Relaxed structures: LiMgPtPb

In LiMgPtPb, every Pt atom was replaced by Co, Ni or Pd. Each began in the structure of LiMgPtPb, and the atoms and the lattice relaxed within its symmetry.

LiMgPtPb (F-43m), relaxed in PBEsol (our DFT code):
{"group": "F-43m", "cell": {"a": 6.566}, "sites": [["Li", "4a", 0, 0, 0], ["Mg", "4c", 0.25, 0.25, 0.25], ["Pb", "4d", 0.25, 0.25, 0.75], ["Pt", "4b", 0, 0, 0.5]]}

LiMgPtPb (F-43m), relaxed in vdW-DF3-opt1 (Quantum ESPRESSO):
{"group": "F-43m", "cell": {"a": 6.577}, "sites": [["Li", "4a", 0, 0, 0], ["Mg", "4c", 0.25, 0.25, 0.25], ["Pb", "4d", 0.25, 0.25, 0.75], ["Pt", "4b", 0, 0, 0.5]]}

LiMgPtPb (F-43m), relaxed in AM05 (VASP):
{"group": "F-43m", "cell": {"a": 6.564}, "sites": [["Li", "4a", 0, 0, 0], ["Mg", "4c", 0.25, 0.25, 0.25], ["Pb", "4d", 0.25, 0.25, 0.75], ["Pt", "4b", 0, 0, 0.5]]}

LiMgCoPb (F-43m), spin-polarized, relaxed in AM05 (VASP):
{"group": "F-43m", "cell": {"a": 6.328}, "sites": [["Co", "4b", 0, 0, 0.5], ["Li", "4a", 0, 0, 0], ["Mg", "4c", 0.25, 0.25, 0.25], ["Pb", "4d", 0.25, 0.25, 0.75]]}

LiMgCoPb (F-43m), spin-polarized, relaxed in r2SCAN (our DFT code) (doubtful):
{"group": "F-43m", "cell": {"a": 6.521}, "sites": [["Co", "4b", 0, 0, 0.5], ["Li", "4a", 0, 0, 0], ["Mg", "4c", 0.25, 0.25, 0.25], ["Pb", "4d", 0.25, 0.25, 0.75]]}

LiMgNiPb (F-43m), relaxed in AM05 (VASP):
{"group": "F-43m", "cell": {"a": 6.371}, "sites": [["Li", "4a", 0, 0, 0], ["Mg", "4c", 0.25, 0.25, 0.25], ["Ni", "4b", 0, 0, 0.5], ["Pb", "4d", 0.25, 0.25, 0.75]]}

LiMgNiPb (F-43m), relaxed in r2SCAN (our DFT code):
{"group": "F-43m", "cell": {"a": 6.389}, "sites": [["Li", "4a", 0, 0, 0], ["Mg", "4c", 0.25, 0.25, 0.25], ["Ni", "4b", 0, 0, 0.5], ["Pb", "4d", 0.25, 0.25, 0.75]]}

LiMgPdPb (F-43m), relaxed in vdW-DF3-opt1 (Quantum ESPRESSO):
{"group": "F-43m", "cell": {"a": 6.583}, "sites": [["Li", "4a", 0, 0, 0], ["Mg", "4c", 0.25, 0.25, 0.25], ["Pb", "4d", 0.25, 0.25, 0.75], ["Pd", "4b", 0, 0, 0.5]]}

LiMgPdPb (F-43m), relaxed in AM05 (VASP):
{"group": "F-43m", "cell": {"a": 6.574}, "sites": [["Li", "4a", 0, 0, 0], ["Mg", "4c", 0.25, 0.25, 0.25], ["Pb", "4d", 0.25, 0.25, 0.75], ["Pd", "4b", 0, 0, 0.5]]}

LiMgPdPb (F-43m), relaxed in r2SCAN (our DFT code):
{"group": "F-43m", "cell": {"a": 6.598}, "sites": [["Li", "4a", 0, 0, 0], ["Mg", "4c", 0.25, 0.25, 0.25], ["Pb", "4d", 0.25, 0.25, 0.75], ["Pd", "4b", 0, 0, 0.5]]}

LiMgPdPb (F-43m), relaxed in HSE06 (our DFT code):
{"group": "F-43m", "cell": {"a": 6.595}, "sites": [["Li", "4a", 0, 0, 0], ["Mg", "4c", 0.25, 0.25, 0.25], ["Pb", "4d", 0.25, 0.25, 0.75], ["Pd", "4b", 0, 0, 0.5]]}

LiMgCoPb (F-43m), held on the lattice of LiMgPtPb, spin-polarized, relaxed in PBEsol (our DFT code):
{"group": "F-43m", "cell": {"a": 6.566}, "sites": [["Co", "4b", 0, 0, 0.5], ["Li", "4a", 0, 0, 0], ["Mg", "4c", 0.25, 0.25, 0.25], ["Pb", "4d", 0.25, 0.25, 0.75]]}

LiMgCoPb (F-43m), held on the lattice of LiMgPtPb, spin-polarized, relaxed in AM05 (VASP):
{"group": "F-43m", "cell": {"a": 6.564}, "sites": [["Co", "4b", 0, 0, 0.5], ["Li", "4a", 0, 0, 0], ["Mg", "4c", 0.25, 0.25, 0.25], ["Pb", "4d", 0.25, 0.25, 0.75]]}

LiMgCoPb (F-43m), held on the lattice of LiMgPtPb, spin-polarized, relaxed in r2SCAN (our DFT code) (doubtful):
{"group": "F-43m", "cell": {"a": 6.589}, "sites": [["Co", "4b", 0, 0, 0.5], ["Li", "4a", 0, 0, 0], ["Mg", "4c", 0.25, 0.25, 0.25], ["Pb", "4d", 0.25, 0.25, 0.75]]}
